Relaxed structures: SnMoSe4

In SnMoSe4, every Se atom was replaced by S or Te. Each began in the structure of SnMoSe4, and the atoms and the lattice relaxed within its symmetry.

SnMoSe4 (Cm), relaxed in optPBE-vdW (VASP):
{"group": "Cm", "cell": {"a": 12.54, "b": 3.547, "c": 6.785, "beta": 100.41}, "sites": [["Mo", "2a", 0.4909, 0.5, 0.6528], ["Se", "2a", 0.1276, 0.5, 0.8394], ["Se", "2a", 0.1387, 0, 0.4301], ["Se", "2a", 0.3652, 0.5, 0.3209], ["Se", "2a", 0.3658, 0, 0.7594], ["Sn", "2a", 0.0109, 0.5, 0.1637]]}

SnMoS4 (Cm), relaxed in optPBE-vdW (VASP):
{"group": "Cm", "cell": {"a": 12.092, "b": 3.422, "c": 6.357, "beta": 99.08}, "sites": [["Mo", "2a", 0.4914, 0.5, 0.6563], ["S", "2a", 0.1235, 0.5, 0.8374], ["S", "2a", 0.1342, 0, 0.4213], ["S", "2a", 0.3691, 0, 0.7601], ["S", "2a", 0.3703, 0.5, 0.3208], ["Sn", "2a", 0.0105, 0.5, 0.1705]]}

SnMoTe4 (Cm), unstable to distortion according to a learned potential, relaxed in rVV10 (our DFT code):
{"group": "Cm", "cell": {"a": 13.219, "b": 3.768, "c": 7.462, "beta": 103.03}, "sites": [["Mo", "2a", 0.4948, 0.5, 0.6545], ["Sn", "2a", 0.0059, 0.5, 0.1492], ["Te", "2a", 0.1348, 0.5, 0.8527], ["Te", "2a", 0.1414, 0, 0.4358], ["Te", "2a", 0.3573, 0.5, 0.3199], ["Te", "2a", 0.3648, 0, 0.7542]]}

SnMoTe4 (Cm), unstable to distortion according to a learned potential, relaxed in LDA (GPAW):
{"group": "Cm", "cell": {"a": 12.625, "b": 3.607, "c": 7.21, "beta": 102.99}, "sites": [["Mo", "2a", 0.4958, 0.5, 0.6556], ["Sn", "2a", 0.0043, 0.5, 0.1459], ["Te", "2a", 0.1377, 0.5, 0.8546], ["Te", "2a", 0.1437, 0, 0.4353], ["Te", "2a", 0.3556, 0.5, 0.3201], ["Te", "2a", 0.3619, 0, 0.7548]]}

SnMoTe4 (Cm), unstable to distortion according to a learned potential, relaxed in optPBE-vdW (VASP):
{"group": "Cm", "cell": {"a": 13.269, "b": 3.749, "c": 7.434, "beta": 102.54}, "sites": [["Mo", "2a", 0.4939, 0.5, 0.6537], ["Sn", "2a", 0.0069, 0.5, 0.1503], ["Te", "2a", 0.1326, 0.5, 0.8493], ["Te", "2a", 0.1411, 0, 0.4363], ["Te", "2a", 0.3593, 0.5, 0.3212], ["Te", "2a", 0.3652, 0, 0.7554]]}

SnMoS4 (Cm), held on the lattice of SnMoSe4, relaxed in rVV10 (our DFT code):
{"group": "Cm", "cell": {"a": 12.29, "b": 3.576, "c": 6.829, "beta": 101.23}, "sites": [["Mo", "2a", 0.4847, 0.5, 0.6435], ["S", "2a", 0.1142, 0.5, 0.828], ["S", "2a", 0.1349, 0, 0.4476], ["S", "2a", 0.3698, 0, 0.7354], ["S", "2a", 0.3731, 0.5, 0.3232], ["Sn", "2a", 0.0223, 0.5, 0.1886]]}

SnMoS4 (Cm), held on the lattice of SnMoSe4, relaxed in optPBE-vdW (VASP):
{"group": "Cm", "cell": {"a": 12.542, "b": 3.546, "c": 6.786, "beta": 100.44}, "sites": [["Mo", "2a", 0.4855, 0.5, 0.6441], ["S", "2a", 0.1089, 0.5, 0.8351], ["S", "2a", 0.1327, 0, 0.4519], ["S", "2a", 0.3707, 0, 0.7251], ["S", "2a", 0.3787, 0.5, 0.3145], ["Sn", "2a", 0.0225, 0.5, 0.1958]]}
